CoTaNbO6 (Cm)

This crystal was built from CoTa2O6 (C2/m; itself made from MnV2O6 by substitution) by replacing 50% of the Ta by Nb in an ordered pattern.

How was it computed?
Structure relaxed by PBEsol in the program Quantum ESPRESSO. Relaxed separately: the machine-learned potential MACE-MPA-0.

Computing times, on virtual CPUs of a shared server
Method | k-points | One run
PBEsol (Quantum ESPRESSO) | 8×8×5 | 3.8 min on 16 CPUs
MACE-MPA-0 | n/a | under 1 s on 1 CPU
One run is the wall time to compute the 9-atom cell from scratch, at fixed geometry with those k-points, plus any analysis of its bands, orbitals and charges, which differs between methods.

A machine-learned potential finds that this structure, once disturbed, distorts and gains at least 17 meV per atom. The spins were started parallel, and another order may lie lower.

Where are the atoms?
data_CoTaNbO6
_symmetry_space_group_name_H-M 'Cm'
_symmetry_Int_Tables_number 8
_cell_length_a 9.772
_cell_length_b 3.744
_cell_length_c 6.489
_cell_angle_alpha 90
_cell_angle_beta 114.99
_cell_angle_gamma 90
loop_
_atom_site_label
_atom_site_fract_x
_atom_site_fract_y
_atom_site_fract_z
O1 0.6497 0 0.5866
O2 0.3531 0 0.4163
O3 0.9879 0 0.79
O4 0.0147 0 0.2133
O5 0.6944 0 0.0661
O6 0.3045 0 0.9346
Co1 0.9953 0 0.4968
Nb1 0.8168 0 0.8495
Ta1 0.1836 0 0.1469

What is known of its stability?
At 0 K, MACE-MPA-0 finds it unstable, with imaginary vibration at the zone centre (down to 73i cm⁻¹).

What does the calculation predict?
Property | PBEsol | MACE-MPA-0
Band gap (eV) | 0.04 | n/a
Formation energy (eV/atom) | −2.252 | n/a
Spin moment per atom (μB) | 0.33 | n/a
Volume per atom (Å³) | 11.95 | 12.78

The PBEsol gap is so narrow that the bands may be crossed or inverted. In VASP, PBEsol gives a band gap of 0.17 eV. Local-orbital PBE in the program CP2K disagrees on the band gap, giving 0.49 eV.